Relaxed structures from a DFT study of Sn on Si's site in Si3N4 (P31c)

They can include metastable forms and reference structures, such as a clean host or a free molecule. Learned potentials proposed many of the starting structures, and made any amorphous part.

A periodic cell (N48Si35Sn, charge -3, atomic moments summing to 0.5 μB), relaxed in r2SCAN:
84
Lattice="3.8763 -6.7139 5.6197 -7.7525 0 5.6197 -3.8763 -6.7139 -5.6197" pbc="T T T"
N -3.879 -6.719 -3.96
N -2.666 -8.845 -2.626
N -6.31 -6.695 -2.591
N -2.592 -4.628 -2.605
N -1.608 -11.122 -1.292
N -5.071 -9.298 -1.314
N -8.764 -6.443 -1.301
N -1.128 -2.668 -1.3
Si -3.564 -8.449 -1.193
N -1.074 -6.411 -1.238
N -5.532 -4.417 -1.241
N -3.879 -6.728 -1.101
Si -5.515 -6.151 -1.127
Si -2.569 -5.577 -1.131
Si -5.162 -3.144 -0.072
Si -2.312 -2.871 -0.054
Si -1.338 -9.983 0.012
Si -6.205 -9.624 -0.02
Si -7.988 -7.312 -0.011
Si -0.105 -7.26 -0.037
N -2.669 -8.962 0.117
N -6.361 -6.804 0.205
N -2.723 -4.529 0.206
N -1.138 -10.832 1.54
N -5.679 -9.107 1.528
N -8.842 -7.024 1.484
N -0.78 -7.013 1.501
N -4.803 -3.497 1.536
N -1.687 -2.301 1.491
Si 0.335 -11.734 1.642
Si -10.335 -7.854 1.606
Sn -2.86 -7.513 1.621
Si -1.627 -0.572 1.631
Si -3.675 -4.845 1.719
Si -5.6 -7.268 1.761
N -5.089 -5.646 2.34
N -3.859 -11.211 2.492
N -7.701 -4.571 2.452
N 0.047 -4.44 2.506
Si -6.035 -3.986 2.707
Si -4.078 -12.893 2.792
Si -2.281 -10.546 2.826
Si -5.232 -10.18 2.785
Si -8.034 -6.255 2.833
Si -0.125 -6.151 2.764
Si 1.621 -3.817 2.817
Si -9.018 -3.492 2.779
Si -1.331 -3.426 2.788
N -6.48 -11.373 3.015
N 1.522 -6.665 2.994
N -2.602 -4.539 3.046
N -6.572 -2.209 2.999
N -2.595 -8.923 3.128
N -6.635 -7.133 3.193
Si -5.459 -6.159 4.175
N -5.018 -9.393 4.335
N -0.961 -6.346 4.306
Si -6.411 -12.34 4.445
Si -3.55 -8.458 4.442
N -3.804 -6.762 4.371
Si 2.311 -6.133 4.428
Si -2.528 -5.604 4.405
N -5.622 -4.41 4.382
Si -7.414 -1.759 4.409
N 0.062 -8.858 5.097
N -7.729 -8.978 5.313
N -3.913 -2.279 5.278
Si -6.166 -9.62 5.608
Si -0.18 -7.221 5.566
Si -5.258 -3.318 5.614
N -6.191 -6.772 5.736
N -6.523 -11.322 5.829
N -2.624 -8.805 5.814
N 1.461 -6.698 5.821
N -2.656 -4.613 5.805
N -6.528 -2.146 5.83
N -5.518 -9.059 7.135
N -0.98 -7.038 7.121
Si -5.451 -7.301 7.193
N -3.815 -6.74 7.248
Si -3.533 -5.042 7.234
N -4.997 -4.096 7.162
Si -2.511 -7.897 7.267
N -3.835 -6.757 10.084

A periodic cell (N48Si35Sn, charge -1, atomic moments summing to 0.6 μB), relaxed in r2SCAN:
84
Lattice="3.8763 -6.7139 5.6197 -7.7525 0 5.6197 -3.8763 -6.7139 -5.6197" pbc="T T T"
N -3.89 -6.728 -3.963
N -2.67 -8.857 -2.601
N -6.338 -6.702 -2.59
N -2.635 -4.629 -2.579
N -1.655 -11.113 -1.275
N -5.068 -9.321 -1.297
N -8.821 -6.442 -1.306
N -1.18 -2.62 -1.273
Si -3.566 -8.449 -1.166
N -3.886 -6.749 -1.154
N -1.041 -6.405 -1.242
N -5.554 -4.458 -1.236
Si -5.522 -6.181 -1.136
Si -2.585 -5.61 -1.133
Si -0.09 -7.287 -0.06
Si -1.36 -9.98 0.007
Si -6.203 -9.623 -0.021
Si -8.053 -7.306 -0.025
Si -5.259 -3.239 -0.025
Si -2.334 -2.887 -0.008
N -2.664 -8.912 0.173
N -6.447 -6.77 0.178
N -2.708 -4.564 0.228
N -1.155 -10.817 1.547
N -5.603 -9.032 1.524
N -0.55 -7.133 1.535
N -8.826 -7.02 1.523
N -1.703 -2.316 1.52
Si -10.338 -7.856 1.642
Si -5.673 -7.286 1.625
N -4.242 -6.475 1.587
N -5.053 -3.917 1.55
Si -1.64 -0.587 1.648
Si 0.308 -11.742 1.65
Si -3.663 -4.919 1.651
Sn -2.52 -7.611 1.785
N -3.894 -11.222 2.495
N -7.774 -4.473 2.502
N 0.009 -4.456 2.514
Si -4.108 -12.9 2.805
Si -2.308 -10.607 2.846
Si -5.233 -10.16 2.804
Si -8.037 -6.158 2.823
Si -0.103 -6.152 2.811
Si -6.211 -3.79 2.804
Si 1.589 -3.825 2.82
Si -9.129 -3.444 2.817
Si -1.364 -3.442 2.803
N -6.517 -11.322 3.016
N 1.53 -6.642 3.044
N -2.674 -4.548 3.022
N -6.442 -6.755 3.056
N -6.576 -2.12 3.055
N -2.652 -9.003 3.218
N -0.971 -6.373 4.328
N -5.574 -4.42 4.305
Si -6.444 -12.305 4.445
N -5.064 -9.364 4.352
N -3.846 -6.748 4.388
Si -5.47 -6.157 4.37
Si -2.537 -5.614 4.387
Si -3.594 -8.466 4.504
Si 2.286 -6.114 4.478
Si -7.462 -1.703 4.468
N -7.743 -8.985 5.243
N -0.016 -8.934 5.264
N -3.915 -2.275 5.297
Si -6.198 -9.627 5.624
Si -0.21 -7.252 5.606
Si -5.253 -3.314 5.608
N -6.202 -6.777 5.759
N 1.432 -6.733 5.842
N -2.672 -4.607 5.803
N -6.528 -2.143 5.839
N -6.536 -11.316 5.85
N -2.677 -8.838 5.887
N -1.019 -7.045 7.144
N -5.04 -4.113 7.143
N -5.589 -9.038 7.16
Si -5.495 -7.297 7.249
Si -3.558 -5.026 7.239
Si -2.557 -7.842 7.281
N -3.857 -6.721 7.259
N -3.862 -6.719 10.111

A periodic cell (N48Si35Sn, charge +1, atomic moments summing to 0.7 μB), relaxed in r2SCAN:
84
Lattice="3.8763 -6.7139 5.6197 -7.7525 0 5.6197 -3.8763 -6.7139 -5.6197" pbc="T T T"
N -3.891 -6.726 -3.958
N -2.656 -8.848 -2.62
N -6.331 -6.695 -2.591
N -2.639 -4.62 -2.585
N -1.621 -11.139 -1.315
N -5.09 -9.309 -1.319
N -8.802 -6.423 -1.293
N -1.038 -6.405 -1.274
N -1.179 -2.624 -1.278
Si -3.582 -8.471 -1.221
Si -2.564 -5.594 -1.15
N -5.547 -4.456 -1.234
N -3.876 -6.752 -1.124
Si -5.524 -6.171 -1.143
Si -1.338 -10.034 -0.025
Si -6.192 -9.604 -0.017
Si -8.019 -7.282 -0.017
Si -0.153 -7.248 -0.042
Si -5.251 -3.257 -0.01
Si -2.332 -2.886 -0.016
N -2.696 -9.018 0.098
N -6.389 -6.755 0.209
N -2.704 -4.571 0.22
N -1.168 -10.819 1.543
N -5.556 -9.027 1.528
N -8.808 -7.006 1.517
N -0.837 -6.9 1.483
N -5.058 -3.995 1.549
N -1.712 -2.321 1.516
Si -10.313 -7.846 1.628
Si -5.627 -7.296 1.646
Si -1.654 -0.594 1.64
Si 0.302 -11.727 1.651
Sn -2.558 -7.831 1.677
N -4.084 -6.556 1.656
Si -3.623 -4.909 1.651
N -3.889 -11.209 2.507
N -7.77 -4.469 2.495
N 0.022 -4.438 2.526
Si -4.106 -12.892 2.807
Si -5.235 -10.166 2.815
Si -8.019 -6.148 2.805
Si -0.151 -6.117 2.816
Si -6.209 -3.801 2.811
Si 1.602 -3.817 2.804
Si -9.123 -3.444 2.812
Si -1.359 -3.441 2.791
Si -2.301 -10.626 2.858
N -6.517 -11.321 3.023
N -6.397 -6.716 3.048
N 1.465 -6.685 3.026
N -2.631 -4.608 3.012
N -6.56 -2.125 3.056
N -2.621 -8.991 3.248
N -1.01 -6.402 4.319
N -5.565 -4.407 4.32
N -5.072 -9.348 4.353
N -3.859 -6.739 4.409
Si -5.501 -6.133 4.415
Si -2.536 -5.59 4.437
Si -6.437 -12.304 4.45
Si -3.599 -8.472 4.535
Si 2.26 -6.138 4.451
Si -7.458 -1.722 4.466
N -7.765 -8.952 5.313
N -0.022 -8.944 5.277
N -3.895 -2.251 5.308
Si -6.206 -9.613 5.631
Si -0.22 -7.262 5.605
Si -5.238 -3.29 5.608
N -6.564 -11.303 5.842
N -6.261 -6.758 5.801
N 1.423 -6.733 5.831
N -2.665 -4.587 5.824
N -6.519 -2.131 5.837
N -2.668 -8.845 5.901
N -1.021 -7.032 7.144
N -5.032 -4.104 7.135
N -5.583 -9.036 7.157
Si -2.543 -7.844 7.293
Si -5.501 -7.307 7.256
N -3.864 -6.718 7.26
Si -3.561 -5.006 7.251
N -3.869 -6.728 10.097

A periodic cell (N96Si71Sn), relaxed in r2SCAN:
168
Lattice="0 13.4278 0 11.6288 6.7139 0 -3.8763 6.7139 -11.2395" pbc="T T T"
N -2.743 8.87 -11.034
N 1.255 11.324 -11.023
N 5.303 13.39 -11.039
N -2.429 13.491 -10.991
N 1.21 15.563 -11.03
N -2.624 18.005 -11.025
N 4.972 18.137 -11.006
N 1.415 20.122 -11.024
N 5.072 22.277 -11.024
N 2.715 9.35 -9.707
N -1.664 11.116 -9.708
N 2.855 13.126 -9.71
N -1.15 16.048 -9.716
N 2.174 17.829 -9.712
N -1.03 19.833 -9.71
N 6.723 19.83 -9.713
N 6.064 24.534 -9.716
Si 1.324 12.309 -9.597
Si 6.126 12.843 -9.603
Si -1.617 12.859 -9.596
N 0.012 13.432 -9.59
N 7.767 13.395 -9.599
Si 0.321 15.132 -9.601
Si -2.55 18.995 -9.603
Si 5.165 19.051 -9.585
Si 2.235 19.565 -9.597
N 3.853 20.171 -9.57
Si 4.179 21.859 -9.594
Si 8.091 15.085 -9.548
N 6.621 15.944 -9.508
N 0.01 8.946 -8.751
N 7.75 22.37 -8.752
N 3.873 15.669 -8.732
Si -0.226 7.26 -8.427
Si 1.574 9.606 -8.432
Si -1.332 9.984 -8.43
Si 3.658 13.978 -8.428
Si -2.306 16.305 -8.449
Si 5.433 16.311 -8.353
Si 2.519 16.704 -8.433
Si 7.531 20.683 -8.435
Si 6.402 23.409 -8.437
N -2.584 8.803 -8.2
N 1.207 11.292 -8.214
N -2.456 13.437 -8.215
N 5.298 13.439 -8.214
N 1.244 15.542 -8.212
N -2.665 17.991 -8.215
N 5.084 18.012 -8.203
N 1.412 20.154 -8.208
N 5.12 22.258 -8.213
N -1.024 7.007 -6.89
N 2.183 9.022 -6.902
N -1.159 10.803 -6.901
N 6.592 10.802 -6.905
N 2.845 13.726 -6.9
N -1.688 15.734 -6.922
N 2.712 17.524 -6.9
N 6.719 20.439 -6.909
Si 2.239 7.288 -6.787
Si 0.312 11.725 -6.789
Si 8.062 11.721 -6.797
N -0.003 13.426 -6.785
N 7.751 13.423 -6.792
Si -1.634 14.001 -6.797
Si 6.116 13.993 -6.781
Si 1.316 14.546 -6.791
Si 9.078 14.533 -6.776
N 6.023 15.724 -6.831
Si 4.183 18.442 -6.784
N 3.871 20.142 -6.779
Si 5.19 21.26 -6.793
N 3.87 11.183 -5.941
N 0.005 17.901 -5.948
N 7.744 17.884 -5.932
Si -1.347 16.87 -5.663
Si -0.217 6.154 -5.617
Si 2.521 10.149 -5.629
Si 5.442 10.533 -5.63
Si 3.648 12.868 -5.622
Si 6.39 16.858 -5.59
Si 1.572 17.244 -5.624
Si 9.32 17.23 -5.633
Si 7.521 19.575 -5.637
N 1.42 6.69 -5.397
N 5.081 8.845 -5.409
N 1.243 11.31 -5.406
N 8.999 11.31 -5.416
N 5.293 13.385 -5.402
N 8.954 15.547 -5.4
N 1.21 15.557 -5.404
N 5.107 18.015 -5.399
N 9.167 20.102 -5.422
N -1.174 16.033 -4.154
N -1.026 6.389 -4.08
N 2.713 9.324 -4.103
N 6.052 11.105 -4.096
N 2.837 13.116 -4.091
N 6.593 16.038 -4.067
N 2.176 17.821 -4.087
N 9.961 17.796 -4.116
N 6.7 19.821 -4.116
Si 2.239 6.127 -3.973
N 3.866 6.705 -3.977
Si 4.182 8.404 -3.989
Si 1.306 12.3 -3.981
Si 9.07 12.288 -3.981
Si 6.113 12.837 -3.977
N -0.018 13.419 -3.975
N 7.749 13.41 -3.98
Si 0.297 15.123 -3.989
Si 8.061 15.115 -3.975
Si 5.178 19.011 -3.987
Si 9.988 19.524 -4.012
N 7.705 8.911 -3.205
N 0.005 8.939 -3.133
N 3.871 15.658 -3.14
Si 9.268 9.558 -2.924
Si 7.511 7.224 -2.837
Si -0.22 7.257 -2.808
Si 1.576 9.594 -2.825
Si 6.38 9.964 -2.835
Si 3.644 13.974 -2.817
Si 5.439 16.317 -2.808
Si 2.524 16.689 -2.818
Si 10.282 16.686 -2.825
N 1.425 6.732 -2.583
N 5.101 8.816 -2.599
N 1.211 11.277 -2.603
N 8.949 11.253 -2.6
N 5.286 13.446 -2.594
N 1.231 15.538 -2.598
N 8.997 15.539 -2.6
N 5.092 18.005 -2.599
N 9.115 20.022 -2.63
N 9.9 8.832 -1.512
N 2.764 4.057 -1.281
N 6.724 7.018 -1.289
N 2.205 9.032 -1.296
N 6.572 10.794 -1.308
N 2.837 13.744 -1.276
N 10.598 13.76 -1.275
N 6.04 15.748 -1.271
N 10.471 17.504 -1.287
Si 4.207 5.009 -1.174
N 3.881 6.706 -1.167
Si 9.978 7.159 -1.248
Si 2.26 7.304 -1.169
Si 5.192 7.832 -1.174
Si 0.325 11.692 -1.172
Si 8.015 11.749 -1.2
N 0.002 13.383 -1.176
N 7.728 13.452 -1.201
Si 6.103 14.019 -1.172
Si 1.291 14.54 -1.175
Si 9.058 14.557 -1.173
N 0.162 4.619 -0.415
N 3.877 11.194 -0.322
N 7.753 17.901 -0.321
Sn 10.296 10.081 -0.061
Si 1.622 3.837 -0.006
Si 7.527 6.159 -0.007
Si 2.538 10.147 -0.012
Si 5.446 10.537 -0.01
Si 3.65 12.879 -0.005
Si 11.444 12.95 0.001
Si 6.4 16.873 -0.002
Si 9.323 17.246 -0.008

A periodic cell (N96Si71Sn, charge -2), relaxed in r2SCAN:
168
Lattice="0 13.4278 0 11.6288 6.7139 0 -3.8763 6.7139 -11.2395" pbc="T T T"
Si 2.515 23.588 -11.224
Si 5.45 23.967 -11.238
N 5.342 13.325 -11.077
N -2.692 8.841 -11.009
N 1.253 11.332 -11.011
N -2.467 13.515 -10.978
N 1.199 15.564 -11.032
Sn 4.806 15.994 -11.023
N -2.618 18.003 -11.019
N 4.98 18.141 -11.014
N 1.43 20.113 -11.015
N 5.071 22.287 -11.012
N 2.709 9.342 -9.695
N -1.706 11.121 -9.734
N 2.862 13.145 -9.702
N -1.146 16.059 -9.702
N 2.176 17.813 -9.683
N -1.023 19.822 -9.705
N 6.724 19.831 -9.713
N 6.066 24.532 -9.702
Si 1.319 12.32 -9.592
Si 6.135 12.842 -9.6
Si -1.646 12.85 -9.62
N 0.001 13.433 -9.585
N 7.756 13.415 -9.608
Si 0.316 15.13 -9.598
Si 7.973 15.16 -9.626
N 6.457 15.893 -9.552
Si -2.562 19.02 -9.608
Si 5.201 19.009 -9.61
Si 2.258 19.56 -9.588
Si 4.182 21.846 -9.586
N 3.87 20.162 -9.543
N -0.015 8.953 -8.75
N 7.75 22.375 -8.74
Si -1.386 9.989 -8.476
N 3.869 15.676 -8.513
Si 7.529 20.677 -8.456
Si -0.231 7.267 -8.434
Si 1.553 9.605 -8.432
Si 3.651 13.963 -8.38
Si -2.308 16.315 -8.442
Si 2.501 16.715 -8.371
Si 6.402 23.408 -8.43
Si 5.483 16.327 -8.272
N -2.661 8.832 -8.233
N 1.211 11.296 -8.211
N -2.456 13.444 -8.213
N 5.286 13.414 -8.195
N 1.234 15.538 -8.197
N -2.672 18.002 -8.22
N 5.089 18.021 -8.169
N 1.412 20.163 -8.208
N 5.114 22.268 -8.202
N -1.04 7.027 -6.901
N 2.168 9.026 -6.898
N -1.172 10.796 -6.921
N 6.592 10.803 -6.898
N 2.816 13.688 -6.875
N -1.692 15.741 -6.91
N 2.686 17.571 -6.866
N 6.722 20.447 -6.907
Si 2.235 7.291 -6.783
Si 0.298 11.717 -6.796
Si 8.064 11.724 -6.798
N -0.013 13.42 -6.78
N 7.744 13.42 -6.793
Si -1.641 14.005 -6.801
Si 6.115 13.987 -6.77
Si 1.303 14.54 -6.775
Si 9.048 14.557 -6.815
N 6.059 15.72 -6.768
Si 4.183 18.456 -6.765
N 3.869 20.155 -6.758
Si 5.194 21.265 -6.789
N 3.87 11.174 -5.928
N -0.009 17.913 -5.942
N 7.742 17.897 -5.91
Si -0.234 6.171 -5.619
Si 2.514 10.147 -5.623
Si 5.449 10.532 -5.62
Si 3.642 12.855 -5.602
Si -1.355 16.872 -5.638
Si 9.32 17.229 -5.642
Si 1.554 17.259 -5.597
Si 7.518 19.59 -5.63
Si 6.396 16.871 -5.55
N 1.411 6.695 -5.395
N 5.091 8.845 -5.4
N 1.236 11.308 -5.407
N 8.996 11.317 -5.418
N 5.286 13.379 -5.392
N 1.204 15.563 -5.4
N 8.941 15.55 -5.41
N 5.106 18.025 -5.375
N 9.164 20.111 -5.42
N -1.161 2.623 -4.127
N -1.036 6.406 -4.085
N 2.72 9.322 -4.098
N 6.063 11.104 -4.091
N 2.837 13.109 -4.075
N 2.167 17.829 -4.068
N 9.977 17.79 -4.13
N 6.7 19.845 -4.107
Si 2.232 6.137 -3.961
N 3.864 6.714 -3.966
Si 4.195 8.41 -3.977
Si 1.302 12.296 -3.975
Si 9.063 12.293 -3.979
Si 6.114 12.839 -3.965
N -0.019 13.418 -3.983
N 7.744 13.422 -3.986
Si 0.299 15.126 -3.972
Si 8.065 15.123 -3.97
N 6.601 16.059 -4.03
Si 5.179 19.024 -3.961
Si 9.988 19.519 -4.016
N 0.006 8.935 -3.139
N 7.76 8.93 -3.121
N 3.873 15.667 -3.142
Si 7.533 7.234 -2.822
Si -0.231 7.251 -2.79
Si 1.577 9.578 -2.819
Si 9.363 9.586 -2.805
Si 6.42 9.98 -2.812
Si 3.637 13.987 -2.803
Si 5.43 16.326 -2.785
Si 2.516 16.695 -2.79
Si 10.291 16.686 -2.826
N 1.425 6.755 -2.585
N 5.127 8.822 -2.594
N 1.214 11.263 -2.606
N 8.93 11.28 -2.611
N 5.284 13.457 -2.592
N 1.261 15.507 -2.607
N 9 15.555 -2.599
N 5.08 18.013 -2.579
N 9.122 19.992 -2.629
N 10.019 8.848 -1.444
N 2.744 4.042 -1.26
N 6.704 6.975 -1.299
Si 10.04 7.182 -1.288
N 2.207 9.034 -1.289
N 6.563 10.868 -1.316
N 2.847 13.743 -1.265
N 10.593 13.773 -1.269
N 6.021 15.754 -1.25
N 10.48 17.493 -1.283
Si 4.167 4.998 -1.152
N 3.866 6.707 -1.158
Si 5.187 7.822 -1.172
Si 0.337 11.68 -1.17
Si 8.065 11.798 -1.182
N 0.037 13.359 -1.193
N 7.733 13.493 -1.21
Si 6.106 14.022 -1.166
Si 9.075 14.572 -1.165
Si 2.233 7.296 -1.14
Si 1.291 14.558 -1.147
N 0.06 4.562 -0.5
N 3.885 11.192 -0.309
N 7.747 17.895 -0.302
Si 1.449 3.844 -0.046
Si 7.535 6.158 -0.009
Si 2.544 10.147 -0.003
Si 5.462 10.542 -0.006
Si 11.411 12.808 -0.032
Si 3.658 12.88 0.001

A periodic cell (N96Si71Sn, charge -1, atomic moments summing to 0.6 μB), relaxed in r2SCAN:
168
Lattice="0 13.4278 0 11.6288 6.7139 0 -3.8763 6.7139 -11.2395" pbc="T T T"
Si 7.496 19.563 -11.235
N 5.325 13.411 -11.07
N -2.708 8.827 -11.02
N 1.241 11.333 -11.022
N -2.475 13.416 -11.011
N 1.212 15.564 -11.026
N -2.613 17.984 -11.018
N 4.99 18.362 -11.022
N 1.417 20.128 -11.022
N 5.066 22.288 -11.018
N 2.717 9.383 -9.703
N -1.688 11.1 -9.719
N 2.858 13.139 -9.714
N -1.152 16.04 -9.719
N 2.18 17.837 -9.704
N -1.021 19.829 -9.708
N 6.721 19.869 -9.685
N 6.065 24.55 -9.72
Si 1.321 12.318 -9.6
Si -1.638 12.836 -9.609
Si 6.133 12.863 -9.619
N -0.003 13.429 -9.595
N 7.773 13.399 -9.603
Si 0.319 15.127 -9.599
Si 8.097 15.098 -9.55
Si -2.547 19.001 -9.612
Si 5.164 19.116 -9.555
Si 2.237 19.578 -9.591
Si 4.174 21.889 -9.58
N 3.831 20.22 -9.515
N 6.672 15.976 -9.416
N 0.019 8.951 -8.751
N 3.889 15.681 -8.705
N 7.749 22.389 -8.749
Si -2.307 16.317 -8.457
Si -0.228 7.267 -8.425
Si 1.575 9.618 -8.43
Si -1.333 9.983 -8.445
Si 3.665 13.988 -8.429
Si 2.53 16.712 -8.426
Si 7.538 20.703 -8.43
Si 6.404 23.43 -8.435
Si 5.455 16.333 -8.32
N -2.558 8.787 -8.2
N 1.208 11.303 -8.213
N -2.453 13.448 -8.222
N 5.302 13.444 -8.217
N 1.254 15.542 -8.216
N -2.661 18.003 -8.221
N 5.075 18.036 -8.194
N 1.408 20.157 -8.2
N 5.12 22.286 -8.2
N -1.022 7.014 -6.886
N 2.186 9.033 -6.901
N -1.161 10.805 -6.912
N 6.591 10.82 -6.901
N 2.848 13.727 -6.902
N -1.683 15.738 -6.942
N 2.711 17.531 -6.89
N 6.724 20.458 -6.9
Si 2.241 7.298 -6.787
Si 0.309 11.728 -6.79
Si 8.063 11.737 -6.807
N 0 13.429 -6.785
N 7.747 13.437 -6.801
Si -1.63 14.006 -6.804
Si 6.113 14.003 -6.779
Si 9.08 14.538 -6.775
Si 1.319 14.552 -6.788
N 5.996 15.732 -6.786
Si 4.18 18.451 -6.773
N 3.874 20.153 -6.759
Si 5.192 21.275 -6.787
N 0.014 17.915 -5.974
N 3.871 11.187 -5.933
N 7.742 17.892 -5.923
Si -1.342 16.89 -5.701
Si -0.211 6.161 -5.619
Si 2.523 10.154 -5.623
Si 5.447 10.542 -5.622
Si 3.645 12.872 -5.62
Si 6.385 16.871 -5.569
Si 1.569 17.244 -5.619
Si 9.32 17.23 -5.642
Si 7.516 19.584 -5.63
N 1.424 6.702 -5.395
N 5.088 8.854 -5.401
N 1.243 11.313 -5.407
N 9.006 11.325 -5.435
N 5.293 13.38 -5.402
N 1.213 15.557 -5.403
N 8.947 15.551 -5.399
N 5.101 18.027 -5.383
N 9.166 20.106 -5.428
N -1.169 16.056 -4.214
N -1.026 6.387 -4.086
N 2.717 9.322 -4.1
N 6.066 11.108 -4.089
N 2.832 13.122 -4.091
N 2.171 17.825 -4.084
N 9.975 17.784 -4.131
N 6.693 19.831 -4.109
Si 2.235 6.132 -3.971
N 3.861 6.717 -3.966
Si 4.191 8.413 -3.982
Si 1.302 12.3 -3.977
Si 9.069 12.286 -3.987
Si 6.115 12.843 -3.973
N -0.026 13.418 -3.975
N 7.75 13.416 -3.989
Si 0.28 15.131 -3.98
Si 8.061 15.12 -3.969
N 6.598 16.057 -4.047
Si 5.17 19.022 -3.971
Si 9.983 19.51 -4.02
N 7.738 8.905 -3.16
N 0.004 8.927 -3.136
N 3.873 15.671 -3.132
Si 9.323 9.551 -2.932
Si -0.229 7.245 -2.799
Si 7.521 7.214 -2.825
Si 1.575 9.576 -2.824
Si 6.409 9.968 -2.822
Si 3.634 13.986 -2.815
Si 5.434 16.331 -2.796
Si 2.514 16.692 -2.808
Si 10.287 16.681 -2.831
N 1.415 6.723 -2.584
N 5.117 8.823 -2.594
N 1.218 11.26 -2.607
N 8.941 11.251 -2.613
N 5.279 13.46 -2.599
N 1.26 15.511 -2.615
N 9.002 15.542 -2.598
N 5.066 18.015 -2.584
N 9.093 19.949 -2.63
N 10.187 8.755 -1.713
N 2.705 4.073 -1.27
N 6.714 7.014 -1.287
Si 10.024 7.136 -1.308
N 2.195 9.016 -1.289
N 6.579 10.815 -1.303
N 2.843 13.735 -1.276
N 10.586 13.749 -1.274
N 6.025 15.768 -1.26
N 10.48 17.486 -1.288
Si 4.164 5.009 -1.159
N 3.862 6.712 -1.158
Si 2.228 7.282 -1.156
Si 5.184 7.831 -1.172
Si 0.341 11.661 -1.168
Si 8.018 11.791 -1.207
N 0.032 13.335 -1.175
N 7.705 13.494 -1.243
Si 6.091 14.038 -1.174
Si 1.287 14.532 -1.173
Si 9.057 14.559 -1.165
N -0.009 4.493 -0.333
N 3.886 11.19 -0.319
N 7.755 17.915 -0.321
Si 1.511 3.817 -0.007
Si 7.543 6.178 -0.012
Sn 9.951 9.917 -0.026
Si 2.55 10.136 -0.014
Si 5.459 10.54 -0.006
Si 3.655 12.877 -0.005
Si 6.396 16.895 0
Si 9.325 17.252 -0.01

A periodic cell (N48Si35Sn), relaxed in HSE06:
84
Lattice="3.8763 -6.7139 5.6197 -7.7525 0 5.6197 -3.8763 -6.7139 -5.6197" pbc="T T T"
N -3.858 -6.748 -3.969
N -2.675 -8.888 -2.588
N -6.337 -6.687 -2.582
N -2.578 -4.607 -2.583
N -5.053 -9.333 -1.299
N -8.789 -6.39 -1.262
N -1.025 -6.384 -1.264
N -1.153 -2.622 -1.271
Si -3.61 -8.381 -1.194
N -3.894 -6.674 -1.193
Si -5.524 -6.117 -1.153
Si -2.554 -5.579 -1.151
N -5.62 -4.389 -1.202
Sn -1.335 -10.059 -0.049
Si -6.178 -9.59 0
Si -7.978 -7.258 0.008
Si -0.182 -7.195 0.007
Si -5.228 -3.254 0.029
Si -2.307 -2.882 0.004
N -2.779 -8.723 0.234
N -6.335 -6.739 0.228
N -2.679 -4.566 0.228
N -5.578 -9.021 1.542
N -8.78 -7.022 1.545
N -1.048 -7.026 1.517
N -5.028 -4.067 1.548
N -1.69 -2.311 1.533
Si -10.298 -7.862 1.648
Si -2.596 -7.802 1.65
Si 0.34 -11.767 1.698
N -1.135 -10.916 1.729
Si -5.519 -7.287 1.657
N -3.904 -6.679 1.676
Si -3.573 -4.993 1.655
Si -1.629 -0.575 1.65
N -0.04 -4.509 2.435
N -3.876 -11.182 2.503
N -7.734 -4.476 2.497
Si 1.525 -3.867 2.71
Si -4.1 -12.865 2.822
Si -5.224 -10.151 2.812
Si -7.975 -6.156 2.822
Si -0.239 -6.196 2.803
Si -6.173 -3.817 2.807
Si -1.361 -3.45 2.797
Si -9.073 -3.437 2.812
Si -2.318 -10.538 2.886
N -6.511 -11.306 3.033
N -2.658 -8.836 3.032
N 1.364 -6.827 3.009
N -6.333 -6.685 3.045
N -2.638 -4.597 3.037
N -6.544 -2.136 3.03
N 2.156 -4.587 4.122
N -4.982 -9.356 4.346
N -1.029 -6.401 4.348
N -5.544 -4.388 4.321
Si 2.226 -6.259 4.388
Si -6.458 -12.307 4.452
Si -3.541 -8.403 4.458
N -3.871 -6.707 4.469
Si -5.494 -6.115 4.454
Si -2.558 -5.581 4.46
Si -7.425 -1.72 4.461
N -7.594 -8.816 5.229
N -0.001 -8.946 5.316
N -3.868 -2.222 5.296
Si -6.125 -9.593 5.615
Si -0.228 -7.261 5.63
Si -5.203 -3.266 5.589
N -6.617 -11.269 5.832
N -2.615 -8.795 5.85
N 1.427 -6.748 5.833
N -2.667 -4.564 5.842
N -6.489 -2.127 5.838
N -6.306 -6.647 5.869
N -5.507 -9.038 7.137
N -5.037 -4.089 7.102
Si -5.5 -7.303 7.248
N -1.028 -7.005 7.164
Si -2.559 -7.818 7.277
N -3.878 -6.7 7.286
Si -3.569 -4.998 7.264
N -3.874 -6.747 10.077
